Relaxed structures: ScAlO3

In ScAlO3, every Al atom was replaced by Ga, In or Bi. Each began in the structure of ScAlO3, and the atoms and the lattice relaxed within its symmetry.

ScBiO3 (I4/mcm), unstable to distortion according to a learned potential, relaxed in PBE (VASP):
{"group": "I4/mcm", "cell": {"a": 6.095, "c": 8.373}, "sites": [["Bi", "4c", 0, 0, 0], ["O", "4a", 0, 0, 0.25], ["O", "8h", 0.1414, 0.3586, 0], ["Sc", "4b", 0, 0.5, 0.25]]}
